Relaxed structures: WMo3Te8

In WMo3Te8, every Mo atom was replaced by Ti or Hf. Each began in the structure of WMo3Te8, and the atoms and the lattice relaxed within its symmetry.

WTi3Te8 (Imm2), held on the lattice of WMo3Te8, relaxed in rev-vdW-DF2 (VASP):
{"group": "Imm2", "cell": {"a": 3.535, "b": 28.138, "c": 6.123}, "sites": [["Te", "4d", 0, 0.0677, 0.6678], ["Te", "4d", 0, 0.1841, 0.3343], ["Te", "4d", 0, 0.3157, 0.3351], ["Te", "4d", 0, 0.4369, 0.6675], ["Ti", "2b", 0, 0.5, 0.3113], ["Ti", "4d", 0, 0.2499, 0.6669], ["W", "2a", 0, 0, 0.3458]]}
